Relaxed structures: VZn2Ge

In VZn2Ge, every Zn atom was replaced by Al, Cu or Cd. Each began in the structure of VZn2Ge, and the atoms and the lattice relaxed within its symmetry.

VCu2Ge (P4/mmm), held on the lattice of VZn2Ge, relaxed in PBEsol (GPAW):
{"group": "P4/mmm", "cell": {"a": 3.724, "c": 3.97}, "sites": [["Cu", "2e", 0, 0.5, 0.5], ["Ge", "1a", 0, 0, 0], ["V", "1c", 0.5, 0.5, 0]]}
